Relaxed structures: SnGe3HfSiN8

A uniaxial stress strained SnGe3HfSiN8 along [100]. Positive strain is tensile. Indices refer to the conventional cell of the ordered crystal (Pm). The atoms and the rest of the lattice relaxed, so that the only stress is the imposed one.

SnGe3HfSiN8 (Pm), -0.75% uniaxial strain along [100], relaxed in PBE (Quantum ESPRESSO):
{"group": "Pm", "cell": {"a": 8.113, "b": 3.197, "c": 8.438, "beta": 118.72}, "sites": [["Ge", "1a", 0.2414, 0, 0.8371], ["Ge", "1b", 0.3979, 0.5, 0.2296], ["Ge", "1b", 0.824, 0.5, 0.5929], ["Hf", "1a", 0.1754, 0, 0.4261], ["N", "1a", 0.3166, 0, 0.2807], ["N", "1a", 0.3603, 0, 0.6971], ["N", "1a", 0.7209, 0, 0.9967], ["N", "1a", 0.9753, 0, 0.6674], ["N", "1b", 0.0164, 0.5, 0.3463], ["N", "1b", 0.3138, 0.5, 0.9768], ["N", "1b", 0.6565, 0.5, 0.6926], ["N", "1b", 0.6579, 0.5, 0.342], ["Si", "1a", 0.5984, 0, 0.764], ["Sn", "1b", 0.7451, 0.5, 0.1507]]}

SnGe3HfSiN8 (Pm), +0.75% uniaxial strain along [100], relaxed in PBE (Quantum ESPRESSO):
{"group": "Pm", "cell": {"a": 8.235, "b": 3.192, "c": 8.391, "beta": 118.96}, "sites": [["Ge", "1a", 0.4081, 0, 0.1657], ["Ge", "1b", 0.1722, 0.5, 0.7711], ["Ge", "1b", 0.2251, 0.5, 0.4009], ["Hf", "1a", 0.7574, 0, 0.5812], ["N", "1a", 0.0408, 0, 0.7226], ["N", "1a", 0.2993, 0, 0.3247], ["N", "1a", 0.665, 0, 0.3072], ["N", "1a", 0.719, 0, 0.0022], ["N", "1b", 0.3144, 0.5, 0.6549], ["N", "1b", 0.3439, 0.5, 0.0247], ["N", "1b", 0.6714, 0.5, 0.6545], ["N", "1b", 0.9613, 0.5, 0.3072], ["Si", "1a", 0.8319, 0, 0.2366], ["Sn", "1b", 0.59, 0.5, 0.8466]]}

SnGe3HfSiN8 (Pm), +1.5% uniaxial strain along [100], relaxed in PBE (Quantum ESPRESSO):
{"group": "Pm", "cell": {"a": 8.297, "b": 3.19, "c": 8.376, "beta": 119.16}, "sites": [["Ge", "1a", 0.4095, 0, 0.1668], ["Ge", "1b", 0.1737, 0.5, 0.771], ["Ge", "1b", 0.2228, 0.5, 0.3983], ["Hf", "1a", 0.7605, 0, 0.5843], ["N", "1a", 0.0427, 0, 0.7231], ["N", "1a", 0.2966, 0, 0.3221], ["N", "1a", 0.6658, 0, 0.309], ["N", "1a", 0.7165, 0, 0.0018], ["N", "1b", 0.3138, 0.5, 0.6536], ["N", "1b", 0.3459, 0.5, 0.0253], ["N", "1b", 0.6725, 0.5, 0.6552], ["N", "1b", 0.9603, 0.5, 0.3071], ["Si", "1a", 0.8308, 0, 0.2371], ["Sn", "1b", 0.5885, 0.5, 0.8452]]}

SnGe3HfSiN8 (Pm), +1.5% uniaxial strain along [100], other dimensions held, relaxed in PBE (Quantum ESPRESSO):
{"group": "Pm", "cell": {"a": 8.297, "b": 3.194, "c": 8.443, "beta": 119.2}, "sites": [["Ge", "1a", 0.4075, 0, 0.1665], ["Ge", "1b", 0.1748, 0.5, 0.7714], ["Ge", "1b", 0.2232, 0.5, 0.4001], ["Hf", "1a", 0.7605, 0, 0.5821], ["N", "1a", 0.0429, 0, 0.7205], ["N", "1a", 0.2986, 0, 0.3252], ["N", "1a", 0.6645, 0, 0.308], ["N", "1a", 0.7143, 0, 0.0021], ["N", "1b", 0.3153, 0.5, 0.6546], ["N", "1b", 0.3418, 0.5, 0.0257], ["N", "1b", 0.6768, 0.5, 0.6573], ["N", "1b", 0.9595, 0.5, 0.3062], ["Si", "1a", 0.8294, 0, 0.236], ["Sn", "1b", 0.5909, 0.5, 0.8443]]}
